Relaxed structures: ZrGaAl2

In ZrGaAl2, every Al atom was replaced by Zn or Tl. Each began in the structure of ZrGaAl2, and the atoms and the lattice relaxed within its symmetry.

ZrGaAl2 (I4/mmm), relaxed in PBEsol (our DFT code):
{"group": "I4/mmm", "cell": {"a": 3.894, "c": 9.081}, "sites": [["Al", "4d", 0, 0.5, 0.25], ["Ga", "2b", 0, 0, 0.5], ["Zr", "2a", 0, 0, 0]]}

ZrGaZn2 (I4/mmm), unstable to distortion according to a learned potential, relaxed in LDA (GPAW):
{"group": "I4/mmm", "cell": {"a": 3.92, "c": 8.273}, "sites": [["Ga", "2b", 0, 0, 0.5], ["Zn", "4d", 0, 0.5, 0.25], ["Zr", "2a", 0, 0, 0]]}

ZrGaZn2 (I4/mmm), unstable to distortion according to a learned potential, relaxed in r2SCAN-L (VASP):
{"group": "I4/mmm", "cell": {"a": 3.973, "c": 8.614}, "sites": [["Ga", "2b", 0, 0, 0.5], ["Zn", "4d", 0, 0.5, 0.25], ["Zr", "2a", 0, 0, 0]]}

ZrGaZn2 (I4/mmm), unstable to distortion according to a learned potential, relaxed in HSE06 (our DFT code):
{"group": "I4/mmm", "cell": {"a": 4.007, "c": 8.589}, "sites": [["Ga", "2b", 0, 0, 0.5], ["Zn", "4d", 0, 0.5, 0.25], ["Zr", "2a", 0, 0, 0]]}

ZrGaTl2 (I4/mmm), relaxed in PBEsol (our DFT code):
{"group": "I4/mmm", "cell": {"a": 4.153, "c": 9.862}, "sites": [["Ga", "2b", 0, 0, 0.5], ["Tl", "4d", 0, 0.5, 0.25], ["Zr", "2a", 0, 0, 0]]}

ZrGaTl2 (I4/mmm), relaxed in LDA (GPAW):
{"group": "I4/mmm", "cell": {"a": 4.099, "c": 9.731}, "sites": [["Ga", "2b", 0, 0, 0.5], ["Tl", "4d", 0, 0.5, 0.25], ["Zr", "2a", 0, 0, 0]]}

ZrGaTl2 (I4/mmm), relaxed in r2SCAN-L (VASP):
{"group": "I4/mmm", "cell": {"a": 4.202, "c": 10.091}, "sites": [["Ga", "2b", 0, 0, 0.5], ["Tl", "4d", 0, 0.5, 0.25], ["Zr", "2a", 0, 0, 0]]}

ZrGaTl2 (I4/mmm), relaxed in optB88-vdW (CP2K):
{"group": "I4/mmm", "cell": {"a": 4.248, "c": 10.14}, "sites": [["Ga", "2b", 0, 0, 0.5], ["Tl", "4d", 0, 0.5, 0.25], ["Zr", "2a", 0, 0, 0]]}

ZrGaZn2 (I4/mmm), held on the lattice of ZrGaAl2, relaxed in PBEsol (our DFT code):
{"group": "I4/mmm", "cell": {"a": 3.894, "c": 9.081}, "sites": [["Ga", "2b", 0, 0, 0.5], ["Zn", "4d", 0, 0.5, 0.25], ["Zr", "2a", 0, 0, 0]]}

ZrGaZn2 (I4/mmm), held on the lattice of ZrGaAl2, relaxed in LDA (GPAW):
{"group": "I4/mmm", "cell": {"a": 3.859, "c": 9.024}, "sites": [["Ga", "2b", 0, 0, 0.5], ["Zn", "4d", 0, 0.5, 0.25], ["Zr", "2a", 0, 0, 0]]}

ZrGaZn2 (I4/mmm), held on the lattice of ZrGaAl2, relaxed in r2SCAN (VASP):
{"group": "I4/mmm", "cell": {"a": 3.91, "c": 9.121}, "sites": [["Ga", "2b", 0, 0, 0.5], ["Zn", "4d", 0, 0.5, 0.25], ["Zr", "2a", 0, 0, 0]]}

ZrGaZn2 (I4/mmm), held on the lattice of ZrGaAl2, relaxed in r2SCAN-L (VASP):
{"group": "I4/mmm", "cell": {"a": 3.906, "c": 9.112}, "sites": [["Ga", "2b", 0, 0, 0.5], ["Zn", "4d", 0, 0.5, 0.25], ["Zr", "2a", 0, 0, 0]]}

ZrGaZn2 (I4/mmm), held on the lattice of ZrGaAl2, relaxed in HSE06 (our DFT code):
{"group": "I4/mmm", "cell": {"a": 3.918, "c": 9.111}, "sites": [["Ga", "2b", 0, 0, 0.5], ["Zn", "4d", 0, 0.5, 0.25], ["Zr", "2a", 0, 0, 0]]}
